Tetragonal Ca2MnHgO4 from first principles

Ca2MnHgO4 was modelled from Ba2MnHgO4 (P4/mmm; itself made from HgBa2CuO4 by substitution) by replacing Ba by Ca.

VASP relaxed the cell in PBE, with PBE PAW potentials (O, Ca_sv, Mn_pv, Hg), a 520 eV cutoff, Gaussian smearing of 0.02 eV. A copy was also relaxed with the machine-learned potential PET-OMat-S.

Computing times, on virtual CPUs of a shared server
Method | k-points | One run
PBE (VASP) | 4×4×3 | 3.7 min on 6 CPUs
PET-OMat-S | n/a | under 1 s on 1 CPU
One run is the wall time to compute the 16-atom cell from scratch, at fixed geometry with those k-points, plus any analysis of its bands, orbitals and charges, which differs between methods.

A machine-learned potential finds that this structure, once disturbed, distorts and gains at least 46 meV per atom. Spin-orbit coupling is left out of the properties listed below, though the crystal holds Hg. The formation energy's elemental references include antiferromagnetic fcc Mn. Bulk Ca2MnHgO4 was computed with one antiparallel order, which can lower its symmetry. At its relaxed geometry under PBE, the parallel order ends about 165 meV per magnetic atom higher, and no other order was tried.

Tetragonal, P4/mmm (No. 123), with a = 3.642 Å, c = 10.016 Å
O 2g (0, 0, 0.3026), 2e (0, 1/2, 1/2)
Mn 1b (0, 0, 1/2)
Ca 2h (1/2, 1/2, 0.3239)
Hg 1a (0, 0, 0)

Ca has 8 O at 2.54 to 2.58 Å; Mn has 6 O at 1.82 to 1.98 Å.

Property | PBE | PET-OMat-S
Band gap (eV) | 0.53 | n/a
Formation energy (eV/atom) | −2.042 | n/a
Volume per atom (Å³) | 16.61 | 17.42
Harmonic-mean hole mass (m_e) | 0.31 | n/a

In PBE the gap is direct; the valence edge is mainly Hg s and O p; the conduction edge is mainly Mn d.

At 0 K, PET-OMat-S finds it unstable, with imaginary vibration at the zone centre (down to 224i cm⁻¹).